Relaxed structures: Sr2Fe2OS2F2

In Sr2Fe2OS2F2, every F atom was replaced by H, Cl or Br. Each began in the structure of Sr2Fe2OS2F2, and the atoms and the lattice relaxed within its symmetry.

Sr2Fe2OS2F2 (I4/mmm), spin-polarized, relaxed in r2SCAN:
{"group": "I4/mmm", "cell": {"a": 4.018, "c": 18.052}, "sites": [["F", "4d", 0, 0.5, 0.25], ["Fe", "4c", 0, 0.5, 0], ["O", "2a", 0, 0, 0], ["S", "4e", 0, 0, 0.4072], ["Sr", "4e", 0, 0, 0.1708]]}

Sr2Fe2OS2F2 (I4/mmm), spin-polarized, relaxed in PBEsol:
{"group": "I4/mmm", "cell": {"a": 3.926, "c": 17.871}, "sites": [["F", "4d", 0, 0.5, 0.25], ["Fe", "4c", 0, 0.5, 0], ["O", "2a", 0, 0, 0], ["S", "4e", 0, 0, 0.4094], ["Sr", "4e", 0, 0, 0.1689]]}

Sr2Fe2OS2F2 (I4/mmm), spin-polarized, relaxed in r2SCAN+rVV10:
{"group": "I4/mmm", "cell": {"a": 4.007, "c": 17.878}, "sites": [["F", "4d", 0, 0.5, 0.25], ["Fe", "4c", 0, 0.5, 0], ["O", "2a", 0, 0, 0], ["S", "4e", 0, 0, 0.4066], ["Sr", "4e", 0, 0, 0.1706]]}

Sr2Fe2OS2F2 (I4/mmm), spin-polarized, relaxed in HSE12:
{"group": "I4/mmm", "cell": {"a": 4.05, "c": 18.05}, "sites": [["F", "4d", 0, 0.5, 0.25], ["Fe", "4c", 0, 0.5, 0], ["O", "2a", 0, 0, 0], ["S", "4e", 0, 0, 0.4062], ["Sr", "4e", 0, 0, 0.1717]]}

Sr2Fe2OS2F2 (I4/mmm), spin-polarized, relaxed in HSE06:
{"group": "I4/mmm", "cell": {"a": 4.053, "c": 18.068}, "sites": [["F", "4d", 0, 0.5, 0.25], ["Fe", "4c", 0, 0.5, 0], ["O", "2a", 0, 0, 0], ["S", "4e", 0, 0, 0.4066], ["Sr", "4e", 0, 0, 0.1714]]}

Sr2Fe2OS2H2 (I4/mmm), spin-polarized, relaxed in PBEsol:
{"group": "I4/mmm", "cell": {"a": 3.916, "c": 17.5}, "sites": [["Fe", "4c", 0, 0.5, 0], ["H", "4d", 0, 0.5, 0.25], ["O", "2a", 0, 0, 0], ["S", "4e", 0, 0, 0.4072], ["Sr", "4e", 0, 0, 0.169]]}

Sr2Fe2OS2H2 (I4/mmm), spin-polarized, relaxed in r2SCAN+rVV10:
{"group": "I4/mmm", "cell": {"a": 4.003, "c": 17.64}, "sites": [["Fe", "4c", 0, 0.5, 0], ["H", "4d", 0, 0.5, 0.25], ["O", "2a", 0, 0, 0], ["S", "4e", 0, 0, 0.4053], ["Sr", "4e", 0, 0, 0.1706]]}

Sr2Fe2OS2H2 (I4/mmm), spin-polarized, relaxed in HSE06:
{"group": "I4/mmm", "cell": {"a": 4.05, "c": 17.762}, "sites": [["Fe", "4c", 0, 0.5, 0], ["H", "4d", 0, 0.5, 0.25], ["O", "2a", 0, 0, 0], ["S", "4e", 0, 0, 0.4049], ["Sr", "4e", 0, 0, 0.1713]]}

Sr2Fe2OS2Cl2 (I4/mmm), spin-polarized, relaxed in PBEsol:
{"group": "I4/mmm", "cell": {"a": 4.175, "c": 19.101}, "sites": [["Cl", "4d", 0, 0.5, 0.25], ["Fe", "4c", 0, 0.5, 0], ["O", "2a", 0, 0, 0], ["S", "4e", 0, 0, 0.4169], ["Sr", "4e", 0, 0, 0.1502]]}

Sr2Fe2OS2Cl2 (I4/mmm), spin-polarized, relaxed in r2SCAN+rVV10:
{"group": "I4/mmm", "cell": {"a": 4.22, "c": 19.25}, "sites": [["Cl", "4d", 0, 0.5, 0.25], ["Fe", "4c", 0, 0.5, 0], ["O", "2a", 0, 0, 0], ["S", "4e", 0, 0, 0.4162], ["Sr", "4e", 0, 0, 0.1506]]}

Sr2Fe2OS2Cl2 (I4/mmm), spin-polarized, relaxed in HSE06:
{"group": "I4/mmm", "cell": {"a": 4.256, "c": 19.503}, "sites": [["Cl", "4d", 0, 0.5, 0.25], ["Fe", "4c", 0, 0.5, 0], ["O", "2a", 0, 0, 0], ["S", "4e", 0, 0, 0.4161], ["Sr", "4e", 0, 0, 0.1519]]}

Sr2Fe2OS2Br2 (I4/mmm), spin-polarized, unstable to distortion according to a learned potential, relaxed in PBEsol:
{"group": "I4/mmm", "cell": {"a": 4.22, "c": 19.63}, "sites": [["Br", "4d", 0, 0.5, 0.25], ["Fe", "4c", 0, 0.5, 0], ["O", "2a", 0, 0, 0], ["S", "4e", 0, 0, 0.4192], ["Sr", "4e", 0, 0, 0.137]]}

Sr2Fe2OS2Br2 (I4/mmm), spin-polarized, unstable to distortion according to a learned potential, relaxed in r2SCAN+rVV10:
{"group": "I4/mmm", "cell": {"a": 4.292, "c": 19.68}, "sites": [["Br", "4d", 0, 0.5, 0.25], ["Fe", "4c", 0, 0.5, 0], ["O", "2a", 0, 0, 0], ["S", "4e", 0, 0, 0.4182], ["Sr", "4e", 0, 0, 0.1408]]}

Sr2Fe2OS2Br2 (I4/mmm), spin-polarized, unstable to distortion according to a learned potential, relaxed in HSE12:
{"group": "I4/mmm", "cell": {"a": 4.366, "c": 19.812}, "sites": [["Br", "4d", 0, 0.5, 0.25], ["Fe", "4c", 0, 0.5, 0], ["O", "2a", 0, 0, 0], ["S", "4e", 0, 0, 0.4182], ["Sr", "4e", 0, 0, 0.1466]]}

Sr2Fe2OS2Br2 (I4/mmm), spin-polarized, unstable to distortion according to a learned potential, relaxed in HSE06:
{"group": "I4/mmm", "cell": {"a": 4.368, "c": 19.818}, "sites": [["Br", "4d", 0, 0.5, 0.25], ["Fe", "4c", 0, 0.5, 0], ["O", "2a", 0, 0, 0], ["S", "4e", 0, 0, 0.4184], ["Sr", "4e", 0, 0, 0.1465]]}

Sr2Fe2OS2H2 (I4/mmm), held on the lattice of Sr2Fe2OS2F2, spin-polarized, relaxed in r2SCAN:
{"group": "I4/mmm", "cell": {"a": 4.018, "c": 18.052}, "sites": [["Fe", "4c", 0, 0.5, 0], ["H", "4d", 0, 0.5, 0.25], ["O", "2a", 0, 0, 0], ["S", "4e", 0, 0, 0.4066], ["Sr", "4e", 0, 0, 0.1705]]}

Sr2Fe2OS2H2 (I4/mmm), held on the lattice of Sr2Fe2OS2F2, spin-polarized, relaxed in PBEsol:
{"group": "I4/mmm", "cell": {"a": 3.926, "c": 17.871}, "sites": [["Fe", "4c", 0, 0.5, 0], ["H", "4d", 0, 0.5, 0.25], ["O", "2a", 0, 0, 0], ["S", "4e", 0, 0, 0.4083], ["Sr", "4e", 0, 0, 0.1689]]}

Sr2Fe2OS2H2 (I4/mmm), held on the lattice of Sr2Fe2OS2F2, spin-polarized, relaxed in r2SCAN+rVV10:
{"group": "I4/mmm", "cell": {"a": 4.006, "c": 17.88}, "sites": [["Fe", "4c", 0, 0.5, 0], ["H", "4d", 0, 0.5, 0.25], ["O", "2a", 0, 0, 0], ["S", "4e", 0, 0, 0.4061], ["Sr", "4e", 0, 0, 0.1704]]}

Sr2Fe2OS2H2 (I4/mmm), held on the lattice of Sr2Fe2OS2F2, spin-polarized, relaxed in HSE06:
{"group": "I4/mmm", "cell": {"a": 4.053, "c": 18.067}, "sites": [["Fe", "4c", 0, 0.5, 0], ["H", "4d", 0, 0.5, 0.25], ["O", "2a", 0, 0, 0], ["S", "4e", 0, 0, 0.4059], ["Sr", "4e", 0, 0, 0.1711]]}
